Relaxed structures: TaNbRu2

In TaNbRu2, every Nb atom was replaced by Al or Ti. Each began in the structure of TaNbRu2, and the atoms and the lattice relaxed within its symmetry.

TaNbRu2 (P4/mmm), relaxed in r2SCAN (our DFT code):
{"group": "P4/mmm", "cell": {"a": 3.053, "c": 6.806}, "sites": [["Nb", "1b", 0, 0, 0.5], ["Ru", "2h", 0.5, 0.5, 0.2297], ["Ta", "1a", 0, 0, 0]]}

TaNbRu2 (P4/mmm), relaxed in r2SCAN+rVV10 (VASP):
{"group": "P4/mmm", "cell": {"a": 3.051, "c": 6.785}, "sites": [["Nb", "1b", 0, 0, 0.5], ["Ru", "2h", 0.5, 0.5, 0.231], ["Ta", "1a", 0, 0, 0]]}

TaAlRu2 (P4/mmm), relaxed in r2SCAN+rVV10 (VASP):
{"group": "P4/mmm", "cell": {"a": 3.096, "c": 6.052}, "sites": [["Al", "1b", 0, 0, 0.5], ["Ru", "2h", 0.5, 0.5, 0.2546], ["Ta", "1a", 0, 0, 0]]}

TaTiRu2 (P4/mmm), relaxed in r2SCAN+rVV10 (VASP):
{"group": "P4/mmm", "cell": {"a": 3.083, "c": 6.305}, "sites": [["Ru", "2h", 0.5, 0.5, 0.259], ["Ta", "1a", 0, 0, 0], ["Ti", "1b", 0, 0, 0.5]]}
